Relaxed structures: LiAsO3

In LiAsO3, every Li atom was replaced by K or Ag. Each began in the structure of LiAsO3, and the atoms and the lattice relaxed within its symmetry.

LiAsO3 (R-3), relaxed in r2SCAN (VASP):
{"group": "R-3", "cell": {"a": 4.816, "c": 14.125}, "sites": [["As", "6c", 0, 0, 0.3389], ["Li", "6c", 0, 0, 0.1358], ["O", "18f", 0.0085, 0.6324, 0.9269]]}

LiAsO3 (R-3), relaxed in TM (VASP):
{"group": "R-3", "cell": {"a": 4.834, "c": 14.061}, "sites": [["As", "6c", 0, 0, 0.3394], ["Li", "6c", 0, 0, 0.1359], ["O", "18f", 0.0094, 0.6341, 0.9256]]}

LiAsO3 (R-3), relaxed in HSE06 (VASP):
{"group": "R-3", "cell": {"a": 4.808, "c": 14.275}, "sites": [["As", "6c", 0, 0, 0.338], ["Li", "6c", 0, 0, 0.1322], ["O", "18f", 0.0075, 0.6311, 0.9283]]}

KAsO3 (R-3), relaxed in PBEsol (VASP):
{"group": "R-3", "cell": {"a": 5.016, "c": 18.3}, "sites": [["As", "6c", 0, 0, 0.3348], ["K", "6c", 0, 0, 0.142], ["O", "18f", 0.0024, 0.6043, 0.9416]]}

KAsO3 (R-3), relaxed in TM (VASP):
{"group": "R-3", "cell": {"a": 5.002, "c": 18.295}, "sites": [["As", "6c", 0, 0, 0.3349], ["K", "6c", 0, 0, 0.1444], ["O", "18f", 0.0021, 0.396, 0.9416]]}

KAsO3 (R-3), relaxed in HSE06 (VASP):
{"group": "R-3", "cell": {"a": 4.973, "c": 18.486}, "sites": [["As", "6c", 0, 0, 0.3346], ["K", "6c", 0, 0, 0.1415], ["O", "18f", 0.002, 0.6044, 0.9434]]}

AgAsO3 (R-3), relaxed in r2SCAN (VASP):
{"group": "R-3", "cell": {"a": 4.905, "c": 17.188}, "sites": [["Ag", "6c", 0, 0, 0.1452], ["As", "6c", 0, 0, 0.3355], ["O", "18f", 0.0035, 0.6181, 0.9396]]}

AgAsO3 (R-3), relaxed in HSE06 (VASP):
{"group": "R-3", "cell": {"a": 4.906, "c": 17.307}, "sites": [["Ag", "6c", 0, 0, 0.1425], ["As", "6c", 0, 0, 0.3352], ["O", "18f", 0.0033, 0.6158, 0.9404]]}
